Crystal record: Mo3SnTe8 (Pmm2)

This crystal was derived from Mo3SnS8 (Pmm2; itself made from MoS2 by substitution) by replacing S by Te.

The geometry is from rev-vdW-DF2 (VASP, 450 eV cutoff) under symmetry constraints.

Computing times, on virtual CPUs of a shared server
Method | k-points | One run
rev-vdW-DF2 (VASP) | 9×2×5 | 2.4 min on 6 CPUs
SCAN (VASP) | 9×2×5 | 7.3 min on 8 CPUs
One run is the wall time to compute the 12-atom cell from scratch, at fixed geometry with those k-points, plus any analysis of its bands, orbitals and charges, which differs between methods.

A machine-learned potential finds that this structure, once disturbed, distorts and gains at least 6 meV per atom. The density of states is a broadened average over interpolated bands, and can be 20% or more from the value at the Fermi level itself.

data_Mo3SnTe8
_symmetry_space_group_name_H-M 'Pmm2'
_symmetry_Int_Tables_number 25
_cell_length_a 3.512
_cell_length_b 15.24
_cell_length_c 6.091
_cell_angle_alpha 90
_cell_angle_beta 90
_cell_angle_gamma 90
loop_
_atom_site_label
_atom_site_fract_x
_atom_site_fract_y
_atom_site_fract_z
Te1 0.5 0.1136 0.2836
Te2 0 0.3793 0.1955
Te3 0 0.1659 0.8462
Te4 0.5 0.3814 0.6935
Mo1 0.5 0.5 0.3586
Mo2 0 0 0.053
Mo3 0 0.5 0.8643
Sn1 0.5 0 0.6864

Method | Formation energy (eV/atom) | Volume per atom (Å³) | Density of states within 0.4 eV of E_F (states/eV per atom)
rev-vdW-DF2 | −0.113 | 27.17 | 0.39

It has no band gap in rev-vdW-DF2, and the states at the Fermi level are mainly Te p and Mo d.